Relaxed structures: BaYAgCuO5

Biaxial strain was applied to BaYAgCuO5 in the (001) plane. Positive strain is tensile. Indices refer to the conventional cell of the ordered crystal (P4mm). The atoms and the rest of the lattice relaxed, so that the only stress is the imposed one.

BaYAgCuO5 (P4mm), spin-polarized, unstable to distortion according to a learned potential, relaxed in PBE (VASP):
{"group": "P4mm", "cell": {"a": 3.975, "c": 7.96}, "sites": [["Ag", "1a", 0, 0, 0.6926], ["Ba", "1b", 0.5, 0.5, 0.9948], ["Cu", "1a", 0, 0, 0.2393], ["O", "1a", 0, 0, 0.9853], ["O", "2c", 0, 0.5, 0.2804], ["O", "2c", 0, 0.5, 0.6296], ["Y", "1b", 0.5, 0.5, 0.4558]]}

BaYAgCuO5 (P4mm), -1% biaxial strain in the (001) plane, spin-polarized, relaxed in PBE (VASP):
{"group": "P4mm", "cell": {"a": 3.935, "c": 8.066}, "sites": [["Ag", "1a", 0, 0, 0.6951], ["Ba", "1b", 0.5, 0.5, 0.9983], ["Cu", "1a", 0, 0, 0.2387], ["O", "1a", 0, 0, 0.985], ["O", "2c", 0, 0.5, 0.2811], ["O", "2c", 0, 0.5, 0.6267], ["Y", "1b", 0.5, 0.5, 0.4551]]}

BaYAgCuO5 (P4mm), -0.5% biaxial strain in the (001) plane, spin-polarized, relaxed in PBE (VASP):
{"group": "P4mm", "cell": {"a": 3.955, "c": 8.012}, "sites": [["Ag", "1a", 0, 0, 0.6939], ["Ba", "1b", 0.5, 0.5, 0.9965], ["Cu", "1a", 0, 0, 0.239], ["O", "1a", 0, 0, 0.9852], ["O", "2c", 0, 0.5, 0.2807], ["O", "2c", 0, 0.5, 0.6282], ["Y", "1b", 0.5, 0.5, 0.4554]]}

BaYAgCuO5 (P4mm), +0.5% biaxial strain in the (001) plane, spin-polarized, relaxed in PBE (VASP):
{"group": "P4mm", "cell": {"a": 3.995, "c": 7.913}, "sites": [["Ag", "1a", 0, 0, 0.6914], ["Ba", "1b", 0.5, 0.5, 0.9931], ["Cu", "1a", 0, 0, 0.2396], ["O", "1a", 0, 0, 0.9853], ["O", "2c", 0, 0.5, 0.2802], ["O", "2c", 0, 0.5, 0.631], ["Y", "1b", 0.5, 0.5, 0.4562]]}

BaYAgCuO5 (P4mm), +1% biaxial strain in the (001) plane, spin-polarized, relaxed in PBE (VASP):
{"group": "P4mm", "cell": {"a": 4.015, "c": 7.868}, "sites": [["Ag", "1a", 0, 0, 0.6903], ["Ba", "1b", 0.5, 0.5, 0.9914], ["Cu", "1a", 0, 0, 0.2399], ["O", "1a", 0, 0, 0.9852], ["O", "2c", 0, 0.5, 0.28], ["O", "2c", 0, 0.5, 0.6324], ["Y", "1b", 0.5, 0.5, 0.4565]]}

BaYAgCuO5 (P4mm), +1% biaxial strain in the (001) plane, other dimensions held, spin-polarized, relaxed in PBE (VASP):
{"group": "P4mm", "cell": {"a": 4.015, "c": 7.96}, "sites": [["Ag", "1a", 0, 0, 0.6903], ["Ba", "1b", 0.5, 0.5, 0.9949], ["Cu", "1a", 0, 0, 0.2391], ["O", "1a", 0, 0, 0.9859], ["O", "2c", 0, 0.5, 0.2805], ["O", "2c", 0, 0.5, 0.63], ["Y", "1b", 0.5, 0.5, 0.4566]]}
